Relaxed structures: Sr2P2O7

The amount of Sn in Sr2P2O7 was varied, by putting it in place of one P atom in cells of 33 and 22 atoms. In each cell the atoms and the lattice relaxed.

Sn substituting for P in Sr2P2O7 (C2/m), 16.7% Sn, spin-polarized, relaxed in r2SCAN:
33
Lattice="-6.2819 0 -4.7078 -4.3557 4.9543 4.735 4.3557 4.9543 -4.735" pbc="T T T"
Sn -0.537 4.954 -7.748
P -3.844 4.954 -6.676
O -2.275 4.954 -6.693
O -4.275 3.683 -5.938
O 0.336 4.954 -5.922
O -4.275 6.226 -5.938
Sr -2.708 2.044 -4.96
Sr -2.708 7.865 -4.96
O -4.735 1.77 -3.658
O -4.735 8.139 -3.658
O -1.31 3.684 -3.633
O -1.31 6.224 -3.633
O 1.882 4.954 -3.386
O -5.69 4.954 -3.053
P -1.665 4.954 -2.857
O -3.265 4.954 -2.751
P -4.658 4.954 -1.936
O -1.09 4.954 -1.452
O -1.307 1.282 -1.152
O -8.338 4.954 -1.187
O -1.307 8.627 -1.152
O -4.737 3.694 -1.077
O -4.737 6.214 -1.077
Sr -0.043 3.153 -0.015
Sr -0.043 6.756 -0.015
Sr -3.446 1.982 0.204
Sr -3.446 7.926 0.204
O -2.118 3.68 1.351
O -2.118 6.229 1.351
O -6.603 4.954 1.598
O -4.154 4.954 2.004
P -2.526 4.954 2.077
P -5.585 4.954 2.767

Sn substituting for P in Sr2P2O7 (C2/m), 16.7% Sn, spin-polarized, relaxed in PBEsol:
33
Lattice="-6.309 0 -4.7654 -4.3801 4.8578 4.8004 4.3801 4.8578 -4.8004" pbc="T T T"
Sn -0.442 4.858 -7.656
O -2.31 4.858 -6.807
P -3.876 4.858 -6.738
O -4.298 3.585 -5.977
O -4.298 6.13 -5.977
O 0.324 4.858 -5.878
Sr -2.711 1.999 -4.982
Sr -2.711 7.716 -4.982
O -4.741 1.704 -3.729
O -4.741 8.011 -3.729
O -1.314 3.576 -3.627
O -1.314 6.14 -3.627
O 1.837 4.858 -3.385
O -5.697 4.858 -3.176
P -1.658 4.858 -2.857
O -3.273 4.858 -2.77
P -4.7 4.858 -2.024
O -1.092 4.858 -1.44
O -1.339 1.283 -1.202
O -4.81 3.596 -1.15
O -8.306 4.858 -1.242
O -4.81 6.119 -1.15
O -1.339 8.432 -1.202
Sr -0.052 3.051 -0.03
Sr -0.052 6.664 -0.03
Sr -3.49 1.917 0.184
Sr -3.49 7.798 0.184
O -2.116 3.58 1.339
O -2.116 6.135 1.339
O -6.575 4.858 1.546
O -4.145 4.858 2.056
P -2.513 4.858 2.085
P -5.621 4.858 2.772

Sn substituting for P in Sr2P2O7 (C2/m), 16.7% Sn, spin-polarized, relaxed in HSE06:
33
Lattice="-6.2789 0 -4.7432 -4.3749 4.9554 4.7989 4.3749 4.9554 -4.7989" pbc="T T T"
Sn -0.561 4.955 -7.832
O -2.283 4.955 -6.802
P -3.847 4.955 -6.728
O -4.243 3.685 -5.976
O 0.315 4.955 -6.002
O -4.243 6.226 -5.976
Sr -2.705 2.024 -4.968
Sr -2.705 7.887 -4.968
O -4.747 1.734 -3.733
O -1.319 3.689 -3.667
O -1.319 6.221 -3.667
O -4.747 8.176 -3.733
O 1.831 4.955 -3.384
O -5.638 4.955 -3.103
P -1.644 4.955 -2.877
O -3.229 4.955 -2.686
P -4.657 4.955 -1.945
O -1.012 4.955 -1.5
O -8.26 4.955 -1.25
O -1.31 1.276 -1.138
O -4.767 3.696 -1.092
O -4.767 6.215 -1.092
O -1.31 8.635 -1.138
Sr -0.033 3.163 -0.019
Sr -0.033 6.748 -0.019
Sr -3.464 1.976 0.216
Sr -3.464 7.935 0.216
O -2.153 3.688 1.326
O -2.153 6.223 1.326
O -6.593 4.955 1.666
O -4.148 4.955 2.107
P -2.526 4.955 2.08
P -5.591 4.955 2.839

Sn substituting for P in Sr2P2O7 (C2/m), 25% Sn, spin-polarized, relaxed in r2SCAN:
22
Lattice="-7.212 0 0.019 2.782 -4.885 4.8413 2.782 4.885 4.8413" pbc="T T T"
O -3.182 0 1.538
Sn -5.874 0 1.939
O -0.726 0 1.971
P -2.121 0 2.659
O -2.278 -1.25 3.541
O -2.278 1.25 3.541
O 1.439 -3.622 3.714
O 1.439 3.622 3.714
O 1.757 0 3.794
Sr -0.755 -2.879 4.719
Sr -0.755 2.879 4.719
Sr 2.806 -1.843 4.903
Sr 2.806 1.843 4.903
O -2.787 -3.19 5.949
O -2.787 3.19 5.949
O 0.588 -1.274 6.171
O 0.588 1.274 6.171
O -3.52 0 6.436
P 0.346 0 6.979
O -1.199 0 7.375
P -2.758 0 7.747
O 1.123 0 8.285

Sn substituting for P in Sr2P2O7 (C2/m), 25% Sn, spin-polarized, relaxed in PBEsol:
22
Lattice="-7.1799 0 0.0272 2.7641 -4.8646 4.8423 2.7641 4.8646 4.8423" pbc="T T T"
O -3.194 0 1.551
Sn -5.824 0 1.959
O -0.726 0 1.969
P -2.119 0 2.679
O -2.277 -1.258 3.563
O -2.277 1.258 3.563
O 1.414 -3.594 3.716
O 1.414 3.594 3.716
O 1.76 0 3.81
Sr -0.763 -2.87 4.724
Sr -0.763 2.87 4.724
Sr 2.785 -1.837 4.908
Sr 2.785 1.837 4.908
O -2.778 -3.173 5.941
O -2.778 3.173 5.941
O 0.58 -1.281 6.16
O 0.58 1.281 6.16
O -3.52 0 6.432
P 0.349 0 6.974
O -1.195 0 7.398
P -2.763 0 7.754
O 1.143 0 8.28

Sn substituting for P in Sr2P2O7 (C2/m), 25% Sn, spin-polarized, relaxed in HSE06:
22
Lattice="-7.1777 0 0.0201 2.7678 -5.0739 4.7195 2.7678 5.0739 4.7195" pbc="T T T"
O -3.179 0 1.588
Sn -5.931 0 1.65
O -0.713 0 2.047
P -2.125 0 2.726
O 1.92 0 3.538
O -2.257 -1.273 3.564
O -2.257 1.273 3.564
O 1.526 -3.809 3.692
O 1.526 3.809 3.692
Sr -0.752 -3.038 4.611
Sr -0.752 3.038 4.611
Sr 2.823 -1.909 4.834
Sr 2.823 1.909 4.834
O -2.798 -3.328 5.8
O -2.798 3.328 5.8
O 0.596 -1.27 5.898
O 0.596 1.27 5.898
O 3.533 0 6.355
P 0.316 0 6.703
O -1.257 0 6.972
P -2.733 0 7.589
O 1.003 0 8.062
